Relaxed structures: Li2Zn2PAs

Biaxial strain was applied to Li2Zn2PAs in the (0001) plane. Positive strain is tensile. Indices refer to the conventional cell of the ordered crystal (R3m). On the cubic axes of the simpler crystal in which P and As aren't told apart, (0001) is of the type {111}. The atoms and the rest of the lattice relaxed, so that the only stress is the imposed one.

Li2Zn2PAs (R3m), +1.2% biaxial strain in the (0001) plane, relaxed in PBE (GPAW):
{"group": "R3m", "cell": {"a": 4.196, "c": 20.203}, "sites": [["As", "3a", 0, 0, 0.0001], ["Li", "3a", 0, 0, 0.3765], ["Li", "3a", 0, 0, 0.8724], ["P", "3a", 0, 0, 0.5005], ["Zn", "3a", 0, 0, 0.1275], ["Zn", "3a", 0, 0, 0.623]]}

Li2Zn2PAs (R3m), +2.4% biaxial strain in the (0001) plane, relaxed in PBE (GPAW):
{"group": "R3m", "cell": {"a": 4.246, "c": 20.106}, "sites": [["As", "3a", 0, 0, 0.0002], ["Li", "3a", 0, 0, 0.376], ["Li", "3a", 0, 0, 0.8718], ["P", "3a", 0, 0, 0.5008], ["Zn", "3a", 0, 0, 0.1277], ["Zn", "3a", 0, 0, 0.6234]]}

Li2Zn2PAs (R3m), +3.6% biaxial strain in the (0001) plane, relaxed in PBE (GPAW):
{"group": "R3m", "cell": {"a": 4.295, "c": 20.012}, "sites": [["As", "3a", 0, 0, 0.9996], ["Li", "3a", 0, 0, 0.1289], ["Li", "3a", 0, 0, 0.6245], ["P", "3a", 0, 0, 0.4989], ["Zn", "3a", 0, 0, 0.3762], ["Zn", "3a", 0, 0, 0.8721]]}

Li2Zn2PAs (R3m), +3.6% biaxial strain in the (0001) plane, other dimensions held, relaxed in PBE (GPAW):
{"group": "R3m", "cell": {"a": 4.295, "c": 20.305}, "sites": [["As", "3a", 0, 0, 0.9997], ["Li", "3a", 0, 0, 0.1283], ["Li", "3a", 0, 0, 0.6239], ["P", "3a", 0, 0, 0.499], ["Zn", "3a", 0, 0, 0.3767], ["Zn", "3a", 0, 0, 0.8725]]}
